Relaxed structures: SnCSi6

In SnCSi6, a fraction x of the Sn atoms was replaced by Pb. Every composition used one cell of 16 atoms with 2 of these sites, and the atoms and the lattice relaxed.

PbCSi6 (R3m), relaxed in PBE (VASP):
{"group": "R3m", "cell": {"a": 7.555, "c": 9.455}, "sites": [["C", "3a", 0, 0, 0.9818], ["Pb", "3a", 0, 0, 0.2351], ["Si", "9b", 0.1821, 0.3642, 0.3394], ["Si", "9b", 0.1864, 0.3727, 0.5882]]}
